Crystal record: NiCuIn2 (P-6m2)

This crystal was modelled from PdCuIn2 (P-6m2; itself made from Cu by substitution) by replacing Pd by Ni.

Method
The geometry is from r2SCAN (our DFT code, 500 eV cutoff) under symmetry constraints. Values from the hybrid HSE06 (our DFT code) and PBEsol (our DFT code) follow a separate relaxation.

Computing times, on virtual CPUs of a shared AMD EPYC server
Method | k-points | One run
r2SCAN (our DFT code) | 14×14×5 | 38 s on 1 CPU
r2SCAN (VASP) | 14×14×5 | not given
PBEsol (our DFT code) | 14×14×5 | 27 s on 1 CPU
r2SCAN (our DFT code, second run) | 14×14×5 | 74 s on 1 CPU
HISS (our DFT code) | 11×11×4 | 43 s on 4 CPUs
HSE06 (our DFT code) | 11×11×4 | 39 s on 4 CPUs
RPA@r2SCAN (VASP) | n/a | not given
One run is the wall time to compute the 4-atom cell from scratch, at fixed geometry with those k-points, plus any analysis of its bands, orbitals and charges, which differs between methods. The RPA's time for a cell covers about twenty starts of its program, on the primitive cell and several k-meshes, which count as one run.

A machine-learned potential finds that this structure, once disturbed, distorts and gains at least 167 meV per atom. The properties listed below are for a state with no moment on Ni. The Fermi velocity is from interpolated bands, which at times puts it 10 to 20% too low. HSE06 tends to make a metal's bands too wide and its moments too large, so a GGA is often nearer to measurement. The density of states is a broadened average over interpolated bands, and can be 20% or more from the value at the Fermi level itself.

Structure
Hexagonal, P-6m2 (No. 187), with a = 3.084 Å, c = 8.169 Å
Cu 1d (1/3, 2/3, 1/2)
Ni 1a (0, 0, 0)
In 2i (2/3, 1/3, 0.240)

Stability
At 0 K, PBEsol finds no imaginary vibration at the zone centre, though the machine-learned potential PET-OMat-S finds it unstable, with imaginary vibration in a supercell of 64 atoms (down to 73i cm⁻¹). In r2SCAN it is unstable against its elements. The RPA's numerical error is about 5 meV per atom in a crystal with a clear gap and 15 in one without, or at times three times that, so it doesn't resolve smaller differences. Its formation energies count from magnetic elements whose own energies can be 0.1 to 0.2 eV per atom off. In RPA@r2SCAN (VASP), at the r2SCAN geometry, this crystal's formation energy from the elements is 0.095 eV/atom.

Properties
Property | Method and value
Formation energy (eV/atom) | r2SCAN gives 0.145, HSE06 gives 0.075, PBEsol gives 0.135
Volume per atom (Å³) | r2SCAN gives 16.82, HSE06 gives 17.20, PBEsol gives 16.49
Density of states at E_F (states/eV per atom) | r2SCAN gives 0.50, HSE06 gives 0.37, PBEsol gives 0.51
Highest phonon at Γ (cm⁻¹) | PBEsol gives 224
Mean Fermi velocity (10⁵ m/s) | r2SCAN gives 5.6, HSE06 gives 7.6, PBEsol gives 5.4

It has no band gap in r2SCAN. It has none in HISS or HSE06 either.